Relaxed structures: HfW3C4

Films of HfW3C4 with (010) faces were cut to different thicknesses. Each has the bulk's composition, and bare surfaces. Indices refer to the conventional cell of the ordered crystal (C2/m). On the cubic axes of the simpler crystal in which Hf and W aren't told apart, (010) is of the type {110}. The in-plane lattice was held at the bulk's, and all atoms relaxed.

HfW3C4 (C2/m), relaxed in PBEsol:
{"group": "C2/m", "cell": {"a": 10.286, "b": 3.102, "c": 5.43, "beta": 99.41}, "sites": [["C", "4i", 0.121, 0, 0.3748], ["C", "4i", 0.1343, 0.5, 0.8716], ["Hf", "2a", 0, 0, 0], ["W", "2d", 0, 0.5, 0.5], ["W", "4i", 0.248, 0, 0.724]]}

The (010) surface of HfW3C4 (C2/m), 4.7 Å film, relaxed in r2SCAN:
24
Lattice="5.4725 0.0178 0 -1.6628 10.1964 0 0 0 16.102" pbc="T T F"
C 4.455 1.326 6.469
C 2.642 3.773 6.48
Hf -0.831 5.098 6.495
C 1.168 6.441 6.48
C -0.646 8.888 6.469
W 2.736 0.009 6.711
W 0.977 2.628 6.72
W 2.833 7.586 6.72
Hf 0 0 8.051
C 1.857 1.314 8.051
W 3.7 2.495 8.051
C 0.001 3.857 8.051
W 1.905 5.107 8.051
C 3.809 6.357 8.051
W 0.11 7.72 8.051
C 1.952 8.9 8.051
W 2.736 0.009 9.391
W 0.977 2.628 9.382
W 2.833 7.586 9.382
C 4.455 1.326 9.633
C 2.642 3.773 9.622
Hf -0.831 5.098 9.607
C 1.168 6.441 9.622
C -0.646 8.888 9.633

The (010) surface of HfW3C4 (C2/m), 4.7 Å film, relaxed in PBEsol:
24
Lattice="5.4298 0.0001 0 -1.6826 10.1476 0 0 0 16.102" pbc="T T F"
C 4.466 1.319 6.442
C -0.719 8.828 6.442
C 2.608 3.734 6.502
Hf -0.841 5.074 6.508
C 1.14 6.414 6.502
W 2.715 0 6.713
W 0.878 2.551 6.721
W 2.869 7.596 6.721
Hf 0 0 8.051
C 1.82 1.293 8.051
W 3.596 2.513 8.051
C -0.009 3.836 8.051
W 1.874 5.074 8.051
C 3.756 6.312 8.051
W 0.152 7.635 8.051
C 1.927 8.855 8.051
W 2.715 0 9.389
W 0.878 2.551 9.381
W 2.869 7.596 9.381
C 2.608 3.734 9.6
Hf -0.841 5.074 9.594
C 1.14 6.414 9.6
C 4.466 1.319 9.66
C -0.719 8.828 9.66

The (010) surface of HfW3C4 (C2/m), 6.2 Å film, relaxed in r2SCAN:
32
Lattice="5.4725 0.0178 0 -1.6628 10.1964 0 0 0 17.653" pbc="T T F"
C 2.659 3.791 6.443
Hf -0.831 5.098 6.397
C 1.151 6.423 6.443
C 4.526 1.287 6.463
C -0.717 8.927 6.463
W 2.736 0.009 6.837
W 0.797 2.463 6.766
W 3.012 7.751 6.766
W 3.566 2.597 7.797
W 1.905 5.107 7.824
W 0.244 7.617 7.797
C 0.036 3.838 7.936
C 3.773 6.377 7.936
Hf 0 0 8.081
C 1.86 1.336 8.106
C 1.95 8.878 8.106
C 2.781 3.78 9.547
C 1.029 6.434 9.547
Hf -0.831 5.098 9.572
C 4.605 1.278 9.717
C -0.795 8.936 9.717
W 2.736 0.009 9.828
W 1.075 2.519 9.856
W 2.734 7.696 9.856
W 1.905 5.107 10.816
W 3.844 2.653 10.887
W -0.034 7.561 10.887
C 1.983 1.325 11.21
C 0.115 3.829 11.19
C 3.695 6.385 11.19
C 1.827 8.889 11.21
Hf 0 0 11.256

The (010) surface of HfW3C4 (C2/m), 6.2 Å film, relaxed in PBEsol:
32
Lattice="5.4298 0.0001 0 -1.6826 10.1476 0 0 0 17.653" pbc="T T F"
C 4.486 1.277 6.452
C 2.618 3.756 6.456
Hf -0.841 5.074 6.46
C 1.129 6.392 6.456
C -0.739 8.87 6.452
W 2.715 0 6.804
W 0.845 2.48 6.786
W 2.902 7.668 6.786
W 3.58 2.565 7.834
W 0.167 7.583 7.834
W 1.874 5.074 7.874
Hf 0 0 8.041
C 0.038 3.807 7.997
C 3.709 6.341 7.997
C 1.856 1.308 8.1
C 1.891 8.839 8.1
C 2.732 3.766 9.553
Hf -0.841 5.074 9.612
C 1.015 6.382 9.553
C 4.55 1.267 9.656
C -0.803 8.881 9.656
W 2.715 0 9.779
W 1.009 2.509 9.819
W 2.739 7.639 9.819
W 1.874 5.074 10.849
W 3.743 2.594 10.867
W 0.004 7.554 10.867
Hf 0 0 11.193
C 1.97 1.318 11.197
C 0.103 3.796 11.201
C 3.645 6.351 11.201
C 1.777 8.829 11.197

The (010) surface of HfW3C4 (C2/m), 7.8 Å film, relaxed in r2SCAN:
40
Lattice="5.4725 0.0178 0 -1.6628 10.1964 0 0 0 19.2039" pbc="T T F"
C 4.573 1.325 6.404
C -0.764 8.889 6.404
C 2.69 3.794 6.477
Hf -0.831 5.098 6.51
C 1.12 6.42 6.477
W 2.736 0.009 6.697
W 0.89 2.505 6.736
W 2.919 7.709 6.736
W 3.641 2.498 7.807
W 1.905 5.107 7.813
W 0.169 7.716 7.807
Hf 0 0 8.021
C 1.883 1.287 8.034
C 0.079 3.794 8.038
C 3.731 6.42 8.038
C 1.927 8.927 8.034
W 2.736 0.009 9.602
C 4.49 1.354 9.602
W 1.099 2.685 9.602
C 2.765 3.776 9.602
Hf -0.831 5.098 9.602
C 1.045 6.439 9.602
W 2.711 7.529 9.602
C -0.68 8.86 9.602
Hf 0 0 11.183
C 1.883 1.287 11.17
C 0.079 3.794 11.166
C 3.731 6.42 11.166
C 1.927 8.927 11.17
W 3.641 2.498 11.397
W 1.905 5.107 11.391
W 0.169 7.716 11.397
W 2.736 0.009 12.507
W 0.89 2.505 12.467
W 2.919 7.709 12.467
C 2.69 3.794 12.726
Hf -0.831 5.098 12.694
C 1.12 6.42 12.726
C 4.573 1.325 12.8
C -0.764 8.889 12.8

The (010) surface of HfW3C4 (C2/m), 7.8 Å film, relaxed in PBEsol:
40
Lattice="5.4298 0.0001 0 -1.6826 10.1476 0 0 0 19.2039" pbc="T T F"
C 4.521 1.3 6.41
C -0.774 8.848 6.41
C 2.635 3.756 6.478
Hf -0.841 5.074 6.529
C 1.112 6.391 6.478
W 2.715 0 6.708
W 0.886 2.493 6.744
W 2.861 7.654 6.744
W 3.62 2.499 7.85
W 1.874 5.074 7.877
W 0.127 7.649 7.85
Hf 0 0 8.021
C 1.864 1.276 8.048
C 0.058 3.779 8.046
C 3.689 6.369 8.046
C 1.883 8.872 8.048
W 2.715 0 9.602
C 4.46 1.339 9.602
W 1.024 2.642 9.602
C 2.737 3.745 9.602
Hf -0.841 5.074 9.602
C 1.01 6.403 9.602
W 2.723 7.505 9.602
C -0.713 8.808 9.602
Hf 0 0 11.183
C 1.864 1.276 11.156
C 0.058 3.779 11.158
C 3.689 6.369 11.158
C 1.883 8.872 11.156
W 1.874 5.074 11.327
W 3.62 2.499 11.354
W 0.127 7.649 11.354
W 2.715 0 12.496
W 0.886 2.493 12.46
W 2.861 7.654 12.46
C 2.635 3.756 12.726
Hf -0.841 5.074 12.675
C 1.112 6.391 12.726
C 4.521 1.3 12.794
C -0.774 8.848 12.794
